Relaxed structures: CuBC4N4

In CuBC4N4, every B atom was replaced by Al, Ga or In. Each began in the structure of CuBC4N4, and the atoms and the lattice relaxed within its symmetry.

CuBC4N4 (P-43m), relaxed in TPSS (VASP):
{"group": "P-43m", "cell": {"a": 5.444}, "sites": [["B", "1b", 0.5, 0.5, 0.5], ["C", "4e", 0.3311, 0.3311, 0.3311], ["Cu", "1a", 0, 0, 0], ["N", "4e", 0.2079, 0.2079, 0.2079]]}

CuBC4N4 (P-43m), relaxed in MS1 (VASP):
{"group": "P-43m", "cell": {"a": 5.407}, "sites": [["B", "1b", 0.5, 0.5, 0.5], ["C", "4e", 0.3309, 0.3309, 0.3309], ["Cu", "1a", 0, 0, 0], ["N", "4e", 0.2074, 0.2074, 0.2074]]}

CuAlC4N4 (P-43m), relaxed in r2SCAN (our DFT code):
{"group": "P-43m", "cell": {"a": 5.817}, "sites": [["Al", "1b", 0.5, 0.5, 0.5], ["C", "4e", 0.3056, 0.3056, 0.3056], ["Cu", "1a", 0, 0, 0], ["N", "4e", 0.1909, 0.1909, 0.1909]]}

CuAlC4N4 (P-43m), relaxed in TPSS (VASP):
{"group": "P-43m", "cell": {"a": 5.871}, "sites": [["Al", "1b", 0.5, 0.5, 0.5], ["C", "4e", 0.3066, 0.3066, 0.3066], ["Cu", "1a", 0, 0, 0], ["N", "4e", 0.1921, 0.1921, 0.1921]]}

CuAlC4N4 (P-43m), relaxed in MS1 (VASP):
{"group": "P-43m", "cell": {"a": 5.838}, "sites": [["Al", "1b", 0.5, 0.5, 0.5], ["C", "4e", 0.3065, 0.3065, 0.3065], ["Cu", "1a", 0, 0, 0], ["N", "4e", 0.1916, 0.1916, 0.1916]]}

CuGaC4N4 (P-43m), relaxed in r2SCAN (our DFT code):
{"group": "P-43m", "cell": {"a": 5.811}, "sites": [["C", "4e", 0.3061, 0.3061, 0.3061], ["Cu", "1a", 0, 0, 0], ["Ga", "1b", 0.5, 0.5, 0.5], ["N", "4e", 0.1914, 0.1914, 0.1914]]}

CuGaC4N4 (P-43m), relaxed in TPSS (VASP):
{"group": "P-43m", "cell": {"a": 5.87}, "sites": [["C", "4e", 0.3068, 0.3068, 0.3068], ["Cu", "1a", 0, 0, 0], ["Ga", "1b", 0.5, 0.5, 0.5], ["N", "4e", 0.1923, 0.1923, 0.1923]]}

CuGaC4N4 (P-43m), relaxed in MS1 (VASP):
{"group": "P-43m", "cell": {"a": 5.831}, "sites": [["C", "4e", 0.3072, 0.3072, 0.3072], ["Cu", "1a", 0, 0, 0], ["Ga", "1b", 0.5, 0.5, 0.5], ["N", "4e", 0.1924, 0.1924, 0.1924]]}

CuInC4N4 (P-43m), relaxed in r2SCAN (our DFT code):
{"group": "P-43m", "cell": {"a": 6.042}, "sites": [["C", "4e", 0.2946, 0.2946, 0.2946], ["Cu", "1a", 0, 0, 0], ["In", "1b", 0.5, 0.5, 0.5], ["N", "4e", 0.1841, 0.1841, 0.1841]]}

CuInC4N4 (P-43m), relaxed in TPSS (VASP):
{"group": "P-43m", "cell": {"a": 6.105}, "sites": [["C", "4e", 0.295, 0.295, 0.295], ["Cu", "1a", 0, 0, 0], ["In", "1b", 0.5, 0.5, 0.5], ["N", "4e", 0.1849, 0.1849, 0.1849]]}

CuInC4N4 (P-43m), relaxed in MS1 (VASP):
{"group": "P-43m", "cell": {"a": 6.068}, "sites": [["C", "4e", 0.295, 0.295, 0.295], ["Cu", "1a", 0, 0, 0], ["In", "1b", 0.5, 0.5, 0.5], ["N", "4e", 0.1846, 0.1846, 0.1846]]}
